Relaxed structures: Ag2In2GeO6

In Ag2In2GeO6, a fraction x of the In atoms was replaced by Ga. Every composition used one cell of 11 atoms with 2 of these sites, and the atoms and the lattice relaxed.

Ag2In2GeO6 (C2/m), relaxed in r2SCAN (VASP):
{"group": "C2/m", "cell": {"a": 5.443, "b": 9.486, "c": 6.269, "beta": 96.71}, "sites": [["Ag", "4g", 0, 0.1563, 0], ["Ge", "2c", 0, 0, 0.5], ["In", "4h", 0, 0.3369, 0.5], ["O", "4i", 0.1863, 0.5, 0.3405], ["O", "8j", 0.1226, 0.1524, 0.3305]]}

Ag2In2GeO6 (C2/m), relaxed in PBEsol (VASP):
{"group": "C2/m", "cell": {"a": 5.446, "b": 9.493, "c": 6.268, "beta": 98.19}, "sites": [["Ag", "4g", 0, 0.156, 0], ["Ge", "2c", 0, 0, 0.5], ["In", "4h", 0, 0.3371, 0.5], ["O", "4i", 0.1814, 0.5, 0.3402], ["O", "8j", 0.1173, 0.1531, 0.3291]]}

Ag2In2GeO6 (C2/m), relaxed in WC (SIESTA):
{"group": "C2/m", "cell": {"a": 5.476, "b": 9.521, "c": 6.118, "beta": 91.35}, "sites": [["Ag", "4g", 0, 0.1553, 0], ["Ge", "2c", 0, 0, 0.5], ["In", "4h", 0, 0.3367, 0.5], ["O", "4i", 0.2025, 0.5, 0.3314], ["O", "8j", 0.1414, 0.1529, 0.3245]]}

Ag2InGaGeO6 (C2), relaxed in r2SCAN (VASP):
{"group": "C2", "cell": {"a": 5.259, "b": 9.144, "c": 6.324, "beta": 99.42}, "sites": [["Ag", "2a", 0, 0.1684, 0], ["Ag", "2a", 0, 0.8438, 0], ["Ga", "2b", 0, 0.3363, 0.5], ["Ge", "2b", 0, 0.998, 0.5], ["In", "2b", 0, 0.6619, 0.5], ["O", "4c", 0.1026, 0.1621, 0.3353], ["O", "4c", 0.1342, 0.8466, 0.3321], ["O", "4c", 0.1654, 0.4871, 0.3426]]}

Ag2InGaGeO6 (C2), relaxed in PBEsol (VASP):
{"group": "C2", "cell": {"a": 5.264, "b": 9.155, "c": 6.313, "beta": 100.5}, "sites": [["Ag", "2a", 0, 0.1675, 0], ["Ag", "2a", 0, 0.8432, 0], ["Ga", "2b", 0, 0.3368, 0.5], ["Ge", "2b", 0, 0.9982, 0.5], ["In", "2b", 0, 0.6619, 0.5], ["O", "4c", 0.0984, 0.1629, 0.3336], ["O", "4c", 0.13, 0.8461, 0.3303], ["O", "4c", 0.1617, 0.4872, 0.3419]]}

Ag2InGaGeO6 (C2), relaxed in WC (SIESTA):
{"group": "C2", "cell": {"a": 5.294, "b": 9.186, "c": 6.194, "beta": 94.6}, "sites": [["Ag", "2a", 0, 0.169, 0], ["Ag", "2a", 0, 0.8451, 0], ["Ga", "2b", 0, 0.336, 0.5], ["Ge", "2b", 0, 0.9975, 0.5], ["In", "2b", 0, 0.6617, 0.5], ["O", "4c", 0.1198, 0.1629, 0.3313], ["O", "4c", 0.1511, 0.8459, 0.3269], ["O", "4c", 0.1799, 0.4865, 0.336]]}

Ag2Ga2GeO6 (C2/m), relaxed in r2SCAN (VASP):
{"group": "C2/m", "cell": {"a": 5.088, "b": 8.83, "c": 6.351, "beta": 101.75}, "sites": [["Ag", "4g", 0, 0.1658, 0], ["Ga", "4h", 0, 0.3377, 0.5], ["Ge", "2c", 0, 0, 0.5], ["O", "4i", 0.1452, 0.5, 0.3442], ["O", "8j", 0.1164, 0.1633, 0.3376]]}

Ag2Ga2GeO6 (C2/m), relaxed in WC (SIESTA):
{"group": "C2/m", "cell": {"a": 5.125, "b": 8.877, "c": 6.236, "beta": 97.58}, "sites": [["Ag", "4g", 0, 0.1658, 0], ["Ga", "4h", 0, 0.338, 0.5], ["Ge", "2c", 0, 0, 0.5], ["O", "4i", 0.158, 0.5, 0.3391], ["O", "8j", 0.1316, 0.1643, 0.3343]]}
